SrZrSi2O7 (C2)

SrZrSi2O7 was built from SrZrGe2O7 (C2) by replacing Ge by Si.

The geometry is from r2SCAN (our DFT code, 500 eV cutoff) under symmetry constraints. Single-point runs followed with the hybrid HSE06 (our DFT code). Values from PBEsol (our DFT code) and the machine-learned potential SevenNet-l3i5 follow a separate relaxation.

Computing times, on virtual CPUs of a shared Intel Xeon server
Method | k-points | One run
r2SCAN (our DFT code) | 4×4×5 | 96 s on 1 CPU
PBEsol (our DFT code) | 4×4×5 | 63 s on 1 CPU
MS2 (VASP) | 4×4×5 | not given
HSE06 (our DFT code) | 3×3×3 | 82 s on 1 CPU
r2SCAN50 (our DFT code) | 3×3×3 | 2.7 min on 1 CPU
HSE06+BSE (VASP) | 4×4×5 | not given
SevenNet-l3i5 | n/a | 1.1 s on 1 CPU
One run is the wall time to compute the 11-atom cell from scratch, at fixed geometry with those k-points, plus any analysis of its bands, orbitals and charges, which differs between methods. The time of a method with +BSE in its name includes its semilocal bands and screening, but not the run whose gap it borrows.

The crystal is monoclinic, C2 (No. 5), with a = 7.035 Å, b = 8.759 Å, c = 4.684 Å, β = 100.1°. Its sites are O 2b (0, 0.209, 1/2), 4c (0.136, 0.777, 0.277), 4c (0.176, 0.433, 0.246), 4c (0.277, 0.140, 0.220); Si 4c (0.210, 0.272, 0.426); Sr 2a (0, 0.996, 0); Zr 2a (0, 0.596, 0). Sr has 4 O at 2.40 to 2.42 Å; Zr has 6 O at 2.06 to 2.16 Å; Si has 4 O at 1.61 to 1.67 Å.

At 0 K, r2SCAN finds no imaginary vibration at the zone centre.

Property | r2SCAN | HSE06 | PBEsol | SevenNet-l3i5
Band gap (eV) | 5.26 | 6.47 | 4.74 | n/a
Formation energy (eV/atom) | −3.326 | n/a | −3.134 | −3.041
Volume per atom (Å³) | 12.92 | n/a | 12.86 | 13.36
Mean static permittivity | 11.5 | n/a | 12.4 | n/a
Bulk modulus (GPa) | n/a | n/a | 135 | 131
Harmonic-mean electron mass (m_e) | 2.570 | n/a | 2.344 | n/a
Harmonic-mean hole mass (m_e) | 2.70 | n/a | 2.57 | n/a
Mean electronic permittivity | 3.19 | n/a | 3.43 | n/a

In r2SCAN the gap is indirect; the valence edge is mainly O p; the conduction edge is mainly Zr d. r2SCAN50 typically makes a semiconductor's gap 2.2 eV too wide. The hybrid r2SCAN50 in our DFT code disagrees on the band gap, giving 10.09 eV. Excitons were added by the Bethe-Salpeter equation (HSE06+BSE, in VASP), on PBEsol bands moved rigidly to the gap of HSE06. In tests, such excitons' binding energies lay up to 35% above those of published calculations. The ions are held still. In a polar crystal their screening weakens the real binding, at times severalfold if it is well under 1 eV. The equation's k-mesh and limited bands can put its refractive index 5% off, or 10% near the absorption edge. HSE06's gap is often 1 to 3 eV too narrow in a wide-gap crystal, and about 1 eV in a thin film, which puts the excitons too low by as much, and an index up to 15% too high. In HSE06+BSE, the lowest direct exciton's binding energy is 1.44 eV, the lowest bright exciton's energy is 5.29 eV and the mean refractive index at 589 nm is 1.89. The binding energy counts from the smallest direct gap, and that exciton is dark or weak.